Relaxed structures: ScInN2

In strained ScInN2, one In atom in 7 was replaced by Mg, Ge or Pb. All runs used one cell of 28 atoms, in which the atoms and the lattice normal to the strained plane relaxed.

Mg substituting for In in ScInN2 (R-3m), under -2% of biaxial strain in the (0001) plane ({111} on the underlying cubic axes), 1 in 7, relaxed in PBEsol (VASP):
{"group": "R-3", "cell": {"a": 8.431, "c": 15.68}, "sites": [["In", "18f", 0.0507, 0.2423, 0.1666], ["Mg", "3b", 0, 0, 0.5], ["N", "6c", 0, 0, 0.2535], ["N", "18f", 0.047, 0.235, 0.4125], ["N", "18f", 0.0488, 0.2381, 0.9209], ["Sc", "3a", 0, 0, 0], ["Sc", "18f", 0.046, 0.2359, 0.6654]]}

Ge substituting for In in ScInN2 (R-3m), under -2% of biaxial strain in the (0001) plane ({111} on the underlying cubic axes), 1 in 7, relaxed in PBEsol (VASP):
{"group": "R-3", "cell": {"a": 8.431, "c": 15.703}, "sites": [["Ge", "3b", 0, 0, 0.5], ["In", "18f", 0.0499, 0.2409, 0.1663], ["N", "6c", 0, 0, 0.2529], ["N", "18f", 0.0452, 0.2262, 0.4147], ["N", "18f", 0.0488, 0.2391, 0.9209], ["Sc", "3a", 0, 0, 0], ["Sc", "18f", 0.0485, 0.2369, 0.6669]]}

Pb substituting for In in ScInN2 (R-3m), under -2% of biaxial strain in the (0001) plane ({111} on the underlying cubic axes), 1 in 7, spin-polarized, relaxed in PBEsol (VASP):
{"group": "R-3", "cell": {"a": 8.431, "c": 15.971}, "sites": [["In", "18f", 0.0466, 0.237, 0.167], ["N", "6c", 0, 0, 0.254], ["N", "18f", 0.0453, 0.2364, 0.9199], ["N", "18f", 0.0495, 0.2439, 0.409], ["Pb", "3b", 0, 0, 0.5], ["Sc", "3a", 0, 0, 0], ["Sc", "18f", 0.05, 0.2386, 0.6678]]}
